Computed properties of Mn2Pt3Ni3 (P4mm)

Mn2Pt3Ni3 was modelled from Fe2Pt3Ni3 (P4mm; itself made from Ni3Fe by substitution) by replacing Fe by Mn.

Quantum ESPRESSO relaxed the cell in PBEsol, with GBRV 1.5 ultrasoft PBEsol pseudopotentials, cutoffs of 45 Ry for the orbitals and 360 Ry for the density, and Gaussian smearing of 0.1 eV. A copy was also relaxed with the machine-learned potential SevenNet-0.

Computing times, on virtual CPUs of a shared server
Method | k-points | One run
PBEsol (Quantum ESPRESSO) | 10×10×5 | 4.2 min on 8 CPUs
SevenNet-0 | n/a | under 1 s on 1 CPU
One run is the wall time to compute the 8-atom cell from scratch, at fixed geometry with those k-points, plus any analysis of its bands, orbitals and charges, which differs between methods.

The density of states is a broadened average over interpolated bands, and can be 20% or more from the value at the Fermi level itself. The formation energy's elemental references include antiferromagnetic fcc Mn. The spins were started parallel, and another order may lie lower.

The crystal is tetragonal (P4mm). Its primitive cell in POSCAR format:
Mn2Pt3Ni3
1.0
-3.7519 0 0
0 -3.7519 0
0 0 7.2337
Mn Ni Pt
2 3 3
Direct
0 0 0.0169
0 0 0.4831
0.5 0.5 0.0159
0.5 0 0.2397
0 0.5 0.2397
0.5 0.5 0.4817
0.5 0 0.7615
0 0.5 0.7615

At 0 K, SevenNet-0 finds no imaginary vibration in a supercell of 32 atoms.

Property | PBEsol | SevenNet-0
Formation energy (eV/atom) | −0.201 | −0.183
Spin moment per atom (μB) | 1.16 | n/a
Volume per atom (Å³) | 12.73 | 13.13
Bulk modulus (GPa) | n/a | 172
Density of states at E_F (states/eV per atom) | 0.98 | n/a

It has no band gap in PBEsol, and the states at the Fermi level are mainly Ni d and Pt d.